Relaxed structures: Hf4PtCu

In Hf4PtCu, every Pt atom was replaced by Ni or Ag. Each began in the structure of Hf4PtCu, and the atoms and the lattice relaxed within its symmetry.

Hf4PtCu (P4/mmm), relaxed in r2SCAN-L (VASP):
{"group": "P4/mmm", "cell": {"a": 3.248, "c": 10.844}, "sites": [["Cu", "1d", 0.5, 0.5, 0.5], ["Hf", "2g", 0, 0, 0.3442], ["Hf", "2h", 0.5, 0.5, 0.1578], ["Pt", "1a", 0, 0, 0]]}

Hf4NiCu (P4/mmm), relaxed in PBEsol (our DFT code):
{"group": "P4/mmm", "cell": {"a": 3.145, "c": 10.739}, "sites": [["Cu", "1d", 0.5, 0.5, 0.5], ["Hf", "2g", 0, 0, 0.3403], ["Hf", "2h", 0.5, 0.5, 0.1487], ["Ni", "1a", 0, 0, 0]]}

Hf4NiCu (P4/mmm), relaxed in HSE06 (our DFT code):
{"group": "P4/mmm", "cell": {"a": 3.183, "c": 10.929}, "sites": [["Cu", "1d", 0.5, 0.5, 0.5], ["Hf", "2g", 0, 0, 0.3372], ["Hf", "2h", 0.5, 0.5, 0.1481], ["Ni", "1a", 0, 0, 0]]}

Hf4AgCu (P4/mmm), relaxed in r2SCAN-L (VASP):
{"group": "P4/mmm", "cell": {"a": 3.183, "c": 11.594}, "sites": [["Ag", "1a", 0, 0, 0], ["Cu", "1d", 0.5, 0.5, 0.5], ["Hf", "2g", 0, 0, 0.3506], ["Hf", "2h", 0.5, 0.5, 0.1727]]}
